Relaxed structures: Sc2Zr3N4

In Sc2Zr3N4, one Sc atom in 8 was replaced by Ti, In or Bi. All runs used one cell of 36 atoms, in which the atoms and the lattice relaxed.

Sc2Zr3N4 (P-3m1), relaxed in HSE06:
{"group": "P-3m1", "cell": {"a": 3.213, "c": 13.065}, "sites": [["N", "2c", 0, 0, 0.2968], ["N", "2d", "1/3", "2/3", 0.0971], ["Sc", "2d", "1/3", "2/3", 0.7974], ["Zr", "1a", 0, 0, 0], ["Zr", "2d", "1/3", "2/3", 0.3988]]}

Ti substituting for Sc in Sc2Zr3N4 (P-3m1), 1 in 8, spin-polarized, relaxed in r2SCAN:
{"group": "P3m1", "cell": {"a": 6.441, "c": 13.045}, "sites": [["N", "1a", 0, 0, 0.9032], ["N", "1b", "1/3", "2/3", 0.2973], ["N", "1b", "1/3", "2/3", 0.7018], ["N", "1c", "2/3", "1/3", 0.0985], ["N", "3d", 0.001, 0.5005, 0.9035], ["N", "3d", 0.165, 0.3299, 0.1], ["N", "3d", 0.3252, 0.1626, 0.2946], ["N", "3d", 0.3335, 0.1667, 0.7023], ["Sc", "1c", "2/3", "1/3", 0.7981], ["Sc", "3d", 0.0017, 0.5009, 0.2011], ["Sc", "3d", 0.1668, 0.3336, 0.7983], ["Ti", "1a", 0, 0, 0.207], ["Zr", "1a", 0, 0, 0.6021], ["Zr", "1b", "1/3", "2/3", 0.0002], ["Zr", "1c", "2/3", "1/3", 0.394], ["Zr", "3d", 0.1661, 0.3322, 0.3971], ["Zr", "3d", 0.3322, 0.1661, 0.0013], ["Zr", "3d", 0.5003, 0.0005, 0.6012]]}

Ti substituting for Sc in Sc2Zr3N4 (P-3m1), 1 in 8, spin-polarized, relaxed in PBEsol:
{"group": "P3m1", "cell": {"a": 6.399, "c": 12.914}, "sites": [["N", "1a", 0, 0, 0.9025], ["N", "1b", "1/3", "2/3", 0.299], ["N", "1b", "1/3", "2/3", 0.7002], ["N", "1c", "2/3", "1/3", 0.099], ["N", "3d", 0.0011, 0.5005, 0.9028], ["N", "3d", 0.1647, 0.3294, 0.1007], ["N", "3d", 0.3258, 0.1629, 0.296], ["N", "3d", 0.3334, 0.1667, 0.7007], ["Sc", "1c", "2/3", "1/3", 0.7989], ["Sc", "3d", 0.0012, 0.5006, 0.2007], ["Sc", "3d", 0.1669, 0.3337, 0.799], ["Ti", "1a", 0, 0, 0.2054], ["Zr", "1a", 0, 0, 0.6035], ["Zr", "1b", "1/3", "2/3", 0.0006], ["Zr", "1c", "2/3", "1/3", 0.3925], ["Zr", "3d", 0.166, 0.332, 0.3958], ["Zr", "3d", 0.3323, 0.1661, 0.0012], ["Zr", "3d", 0.5004, 0.0008, 0.6025]]}

Ti substituting for Sc in Sc2Zr3N4 (P-3m1), 1 in 8, spin-polarized, relaxed in HSE06:
{"group": "P3m1", "cell": {"a": 6.414, "c": 13.009}, "sites": [["N", "1a", 0, 0, 0.9036], ["N", "1b", "1/3", "2/3", 0.2967], ["N", "1b", "1/3", "2/3", 0.7022], ["N", "1c", "2/3", "1/3", 0.0983], ["N", "3d", 0.0011, 0.5005, 0.9037], ["N", "3d", 0.1648, 0.3297, 0.1], ["N", "3d", 0.3238, 0.1619, 0.2938], ["N", "3d", 0.3336, 0.1668, 0.7028], ["Sc", "1c", "2/3", "1/3", 0.7979], ["Sc", "3d", 0.0024, 0.5012, 0.2014], ["Sc", "3d", 0.1669, 0.3339, 0.7979], ["Ti", "1a", 0, 0, 0.2079], ["Zr", "1a", 0, 0, 0.6021], ["Zr", "1b", "1/3", "2/3", 0.0003], ["Zr", "1c", "2/3", "1/3", 0.394], ["Zr", "3d", 0.1658, 0.3316, 0.3978], ["Zr", "3d", 0.3322, 0.1661, 0.0014], ["Zr", "3d", 0.5006, 0.0012, 0.6002]]}

In substituting for Sc in Sc2Zr3N4 (P-3m1), 1 in 8, relaxed in r2SCAN:
{"group": "P3m1", "cell": {"a": 6.466, "c": 13.142}, "sites": [["In", "1a", 0, 0, 0.2035], ["N", "1a", 0, 0, 0.9017], ["N", "1b", "1/3", "2/3", 0.2972], ["N", "1b", "1/3", "2/3", 0.7028], ["N", "1c", "2/3", "1/3", 0.0972], ["N", "3d", 0.1684, 0.3369, 0.0953], ["N", "3d", 0.3329, 0.1665, 0.7025], ["N", "3d", 0.3394, 0.1697, 0.2984], ["N", "3d", 0.5001, 0.0001, 0.9019], ["Sc", "1c", "2/3", "1/3", 0.7972], ["Sc", "3d", 0.1666, 0.3331, 0.7976], ["Sc", "3d", 0.5004, 0.0008, 0.2028], ["Zr", "1a", 0, 0, 0.6019], ["Zr", "1b", "1/3", "2/3", 0.9984], ["Zr", "1c", "2/3", "1/3", 0.4015], ["Zr", "3d", 0.0004, 0.5002, 0.6017], ["Zr", "3d", 0.1677, 0.3355, 0.401], ["Zr", "3d", 0.3348, 0.1674, 0.9982]]}

In substituting for Sc in Sc2Zr3N4 (P-3m1), 1 in 8, relaxed in PBEsol:
{"group": "P3m1", "cell": {"a": 6.424, "c": 13.007}, "sites": [["In", "1a", 0, 0, 0.2025], ["N", "1a", 0, 0, 0.901], ["N", "1b", "1/3", "2/3", 0.2988], ["N", "1b", "1/3", "2/3", 0.7009], ["N", "1c", "2/3", "1/3", 0.0978], ["N", "3d", 0.1687, 0.3374, 0.0959], ["N", "3d", 0.3331, 0.1665, 0.7005], ["N", "3d", 0.3402, 0.1701, 0.301], ["N", "3d", 0.5001, 0.0001, 0.901], ["Sc", "1c", "2/3", "1/3", 0.7981], ["Sc", "3d", 0.1665, 0.333, 0.7983], ["Sc", "3d", 0.5003, 0.0007, 0.2022], ["Zr", "1a", 0, 0, 0.603], ["Zr", "1b", "1/3", "2/3", 0.9979], ["Zr", "1c", "2/3", "1/3", 0.4008], ["Zr", "3d", 0.0006, 0.5003, 0.6035], ["Zr", "3d", 0.1677, 0.3355, 0.3992], ["Zr", "3d", 0.3351, 0.1675, 0.998]]}

In substituting for Sc in Sc2Zr3N4 (P-3m1), 1 in 8, relaxed in HSE06:
{"group": "P3m1", "cell": {"a": 6.438, "c": 13.107}, "sites": [["In", "1a", 0, 0, 0.2042], ["N", "1a", 0, 0, 0.9021], ["N", "1b", "1/3", "2/3", 0.2967], ["N", "1b", "1/3", "2/3", 0.7035], ["N", "1c", "2/3", "1/3", 0.097], ["N", "3d", 0.1685, 0.3371, 0.0949], ["N", "3d", 0.3327, 0.1663, 0.7031], ["N", "3d", 0.3398, 0.1699, 0.2978], ["N", "3d", 0.5001, 0.0002, 0.9023], ["Sc", "1c", "2/3", "1/3", 0.7968], ["Sc", "3d", 0.1665, 0.333, 0.7971], ["Sc", "3d", 0.5004, 0.0009, 0.2032], ["Zr", "1a", 0, 0, 0.6012], ["Zr", "1b", "1/3", "2/3", 0.9984], ["Zr", "1c", "2/3", "1/3", 0.402], ["Zr", "3d", 0.0003, 0.5002, 0.6012], ["Zr", "3d", 0.1678, 0.3356, 0.4015], ["Zr", "3d", 0.3348, 0.1674, 0.9984]]}

Bi substituting for Sc in Sc2Zr3N4 (P-3m1), 1 in 8, relaxed in r2SCAN:
{"group": "P3m1", "cell": {"a": 6.508, "c": 13.207}, "sites": [["Bi", "1a", 0, 0, 0.2083], ["N", "1a", 0, 0, 0.9008], ["N", "1b", "1/3", "2/3", 0.2972], ["N", "1b", "1/3", "2/3", 0.7026], ["N", "1c", "2/3", "1/3", 0.0965], ["N", "3d", 0.1728, 0.3456, 0.0899], ["N", "3d", 0.3325, 0.1662, 0.702], ["N", "3d", 0.3543, 0.1771, 0.3041], ["N", "3d", 0.5011, 0.0022, 0.9], ["Sc", "1c", "2/3", "1/3", 0.7968], ["Sc", "3d", 0.1661, 0.3321, 0.797], ["Sc", "3d", 0.5004, 0.0008, 0.2029], ["Zr", "1a", 0, 0, 0.6025], ["Zr", "1b", "1/3", "2/3", 0.9949], ["Zr", "1c", "2/3", "1/3", 0.405], ["Zr", "3d", 0.0013, 0.5006, 0.6038], ["Zr", "3d", 0.1686, 0.3372, 0.4025], ["Zr", "3d", 0.3355, 0.1677, 0.9962]]}

Bi substituting for Sc in Sc2Zr3N4 (P-3m1), 1 in 8, relaxed in PBEsol:
{"group": "P3m1", "cell": {"a": 6.462, "c": 13.082}, "sites": [["Bi", "1a", 0, 0, 0.2057], ["N", "1a", 0, 0, 0.9001], ["N", "1b", "1/3", "2/3", 0.2987], ["N", "1b", "1/3", "2/3", 0.701], ["N", "1c", "2/3", "1/3", 0.0971], ["N", "3d", 0.1729, 0.3459, 0.0906], ["N", "3d", 0.3327, 0.1664, 0.7002], ["N", "3d", 0.3538, 0.1769, 0.307], ["N", "3d", 0.501, 0.0021, 0.8992], ["Sc", "1c", "2/3", "1/3", 0.7976], ["Sc", "3d", 0.166, 0.332, 0.7976], ["Sc", "3d", 0.5002, 0.0005, 0.2025], ["Zr", "1a", 0, 0, 0.6036], ["Zr", "1b", "1/3", "2/3", 0.994], ["Zr", "1c", "2/3", "1/3", 0.4051], ["Zr", "3d", 0.0013, 0.5006, 0.6053], ["Zr", "3d", 0.1684, 0.3368, 0.4007], ["Zr", "3d", 0.3359, 0.168, 0.996]]}

Bi substituting for Sc in Sc2Zr3N4 (P-3m1), 1 in 8, relaxed in HSE06:
{"group": "P3m1", "cell": {"a": 6.479, "c": 13.17}, "sites": [["Bi", "1a", 0, 0, 0.2101], ["N", "1a", 0, 0, 0.9014], ["N", "1b", "1/3", "2/3", 0.2967], ["N", "1b", "1/3", "2/3", 0.7034], ["N", "1c", "2/3", "1/3", 0.0961], ["N", "3d", 0.1725, 0.345, 0.0893], ["N", "3d", 0.3323, 0.1661, 0.7028], ["N", "3d", 0.355, 0.1775, 0.3027], ["N", "3d", 0.5012, 0.0023, 0.9006], ["Sc", "1c", "2/3", "1/3", 0.796], ["Sc", "3d", 0.166, 0.332, 0.7964], ["Sc", "3d", 0.5007, 0.0013, 0.2035], ["Zr", "1a", 0, 0, 0.6018], ["Zr", "1b", "1/3", "2/3", 0.995], ["Zr", "1c", "2/3", "1/3", 0.4054], ["Zr", "3d", 0.0019, 0.501, 0.6031], ["Zr", "3d", 0.169, 0.338, 0.4033], ["Zr", "3d", 0.3351, 0.1675, 0.9964]]}
